Relaxed structures: Cu5Ge

In Cu5Ge, a fraction x of the Ge atoms was replaced by Sn. Every composition used one cell of 12 atoms with 2 of these sites, and the atoms and the lattice relaxed.

Cu5Ge (P2/m), relaxed in r2SCAN:
{"group": "P2/m", "cell": {"a": 3.677, "b": 3.692, "c": 5.629, "beta": 109.02}, "sites": [["Cu", "1a", 0, 0, 0], ["Cu", "2m", 0.3301, 0, 0.6604], ["Cu", "2n", 0.1665, 0.5, 0.3326], ["Ge", "1e", 0.5, 0.5, 0]]}

Cu5Ge (P2/m), relaxed in PBEsol:
{"group": "P2/m", "cell": {"a": 3.658, "b": 3.673, "c": 5.618, "beta": 108.95}, "sites": [["Cu", "1a", 0, 0, 0], ["Cu", "2m", 0.33, 0, 0.6603], ["Cu", "2n", 0.1665, 0.5, 0.3326], ["Ge", "1e", 0.5, 0.5, 0]]}

Cu5Ge (P2/m), relaxed in r2SCAN+SOC:
{"group": "P2/m", "cell": {"a": 3.675, "b": 3.693, "c": 5.629, "beta": 109.01}, "sites": [["Cu", "1a", 0, 0, 0], ["Cu", "2m", 0.3301, 0, 0.6604], ["Cu", "2n", 0.1664, 0.5, 0.3326], ["Ge", "1e", 0.5, 0.5, 0]]}

Cu5Ge (P2/m), relaxed in HSE06:
{"group": "P2/m", "cell": {"a": 3.824, "b": 3.825, "c": 5.461, "beta": 110.45}, "sites": [["Cu", "1a", 0, 0, 0], ["Cu", "2m", 0.332, 0, 0.6638], ["Cu", "2n", 0.1661, 0.5, 0.332], ["Ge", "1e", 0.5, 0.5, 0]]}

Cu10SnGe (C2/m), relaxed in PBEsol:
{"group": "C2/m", "cell": {"a": 7.546, "b": 7.556, "c": 5.566, "beta": 109.66}, "sites": [["Cu", "4e", 0.25, 0.25, 0], ["Cu", "4i", 0.159, 0.5, 0.6681], ["Cu", "4i", 0.1708, 0, 0.6548], ["Cu", "8j", 0.0866, 0.2561, 0.3452], ["Ge", "2b", 0, 0.5, 0], ["Sn", "2a", 0, 0, 0]]}

Cu10SnGe (C2/m), relaxed in r2SCAN+SOC:
{"group": "C2/m", "cell": {"a": 7.618, "b": 7.617, "c": 5.545, "beta": 109.89}, "sites": [["Cu", "4e", 0.25, 0.25, 0], ["Cu", "4i", 0.1587, 0.5, 0.6686], ["Cu", "4i", 0.1707, 0, 0.6536], ["Cu", "8j", 0.0866, 0.2568, 0.3451], ["Ge", "2b", 0, 0.5, 0], ["Sn", "2a", 0, 0, 0]]}

Cu10SnGe (C2/m), relaxed in HSE06:
{"group": "C2/m", "cell": {"a": 7.831, "b": 7.84, "c": 5.459, "beta": 110.88}, "sites": [["Cu", "4e", 0.25, 0.25, 0], ["Cu", "4i", 0.1585, 0, 0.6707], ["Cu", "4i", 0.1708, 0.5, 0.6514], ["Cu", "8j", 0.0857, 0.2417, 0.3419], ["Ge", "2a", 0, 0, 0], ["Sn", "2b", 0, 0.5, 0]]}

Cu5Sn (P2/m), relaxed in r2SCAN+SOC:
{"group": "P2/m", "cell": {"a": 3.9, "b": 3.89, "c": 5.55, "beta": 110.51}, "sites": [["Cu", "1a", 0, 0, 0], ["Cu", "2m", 0.3242, 0, 0.6486], ["Cu", "2n", 0.1733, 0.5, 0.3463], ["Sn", "1e", 0.5, 0.5, 0]]}

Cu5Sn (P2/m), relaxed in HSE06:
{"group": "P2/m", "cell": {"a": 3.965, "b": 3.972, "c": 5.548, "beta": 110.91}, "sites": [["Cu", "1a", 0, 0, 0], ["Cu", "2m", 0.3261, 0, 0.6518], ["Cu", "2n", 0.1734, 0.5, 0.3462], ["Sn", "1e", 0.5, 0.5, 0]]}
